Crystal record: Sc6Co16Si7 (Fm-3m)

The starting structure is Materials Project mp-1192939.

Method
VASP relaxed the atoms and the lattice in PBE, with PBE PAW potentials (Si, Sc_sv, Co), a 520 eV cutoff, Gaussian smearing of 0.1 eV and 4×4×4 k-points along the computed cell's own vectors. The spins are collinear and spin–orbit coupling is left out, so no moment has an orbital part. An atom's moment is the part within a sphere round it, so the atoms' moments needn't add up to the cell's. In a test, a search of spin orders like the one below ended with antiparallel spins for three in four known antiferromagnets, and with parallel ones for seven in eight ferromagnets.

Computing times, on virtual CPUs of a shared server
Method | k-points | Work | Runs | Total CPU time
PBE (VASP) | 4×4×4 | 1 cell of 29 atoms, relaxed | 5 | 4.1 h
A total includes any relaxation, mostly from another method's geometry, and further runs for band edges, spin states, other properties or references, whose cells and meshes can differ.

The PBE formation energy is against the pure elements, each relaxed by the same method, and has no fitted corrections. In a test on known compounds, such values lay typically 0.05 eV per atom from measured enthalpies, and over 0.18 in one case of ten. It doesn't show whether the crystal is stable against other compounds.

Structure
The crystal is cubic (Fm-3m). Its 29-atom cell in fractional coordinates:
a, b, c = 8.051, 8.051, 8.051 Å; α, β, γ = 60°, 60°, 60°
Si 0 0 0
Si 0 0 0.5
Si 0.5 0 0.5
Si 0 0.5 0.5
Si 0.5 0.5 0
Si 0 0.5 0
Si 0.5 0 0
Sc 0.7126 0.7126 0.2874
Sc 0.2874 0.7126 0.2874
Sc 0.7126 0.2874 0.2874
Sc 0.2874 0.2874 0.7126
Sc 0.7126 0.2874 0.7126
Sc 0.2874 0.7126 0.7126
Co 0.8799 0.8799 0.3604
Co 0.8799 0.3604 0.8799
Co 0.3604 0.8799 0.8799
Co 0.8799 0.8799 0.8799
Co 0.1201 0.1201 0.6396
Co 0.1201 0.6396 0.1201
Co 0.6396 0.1201 0.1201
Co 0.1201 0.1201 0.1201
Co 0.6736 0.6736 0.9793
Co 0.6736 0.9793 0.6736
Co 0.9793 0.6736 0.6736
Co 0.6736 0.6736 0.6736
Co 0.3264 0.3264 0.0207
Co 0.3264 0.0207 0.3264
Co 0.0207 0.3264 0.3264
Co 0.3264 0.3264 0.3264

Spin moments in μB, in the same order of atoms:
PBE: −0.01 −0.01 −0.01 −0.01 −0.01 −0.01 −0.01 −0.06 −0.06 −0.06 −0.06 −0.06 −0.06 0.30 0.30 0.30 0.30 0.30 0.30 0.30 0.30 0.45 0.45 0.45 0.45 0.45 0.45 0.45 0.45

Results
Net spin moment of the 29-atom cell: PBE gives 5.32 μB
Formation energy: PBE gives −0.641 eV/atom
Volume: PBE gives 12.72 Å³ per atom

In PBE the state given has parallel spins, and no gap or one of under 0.1 eV. Its spins started with sizes of 2.5 μB on Co. The crystal was first relaxed from a start with parallel spins, and two other patterns of signs were then tried at that geometry. The first state is the one given. The nearest other had antiparallel spins that cancel, and lay 7 meV per atom of Co above it. So small a difference leaves the true order open. The relaxation kept the symmetry of the atoms and their starting spins. Any distortions of under 0.02 Å were then averaged out.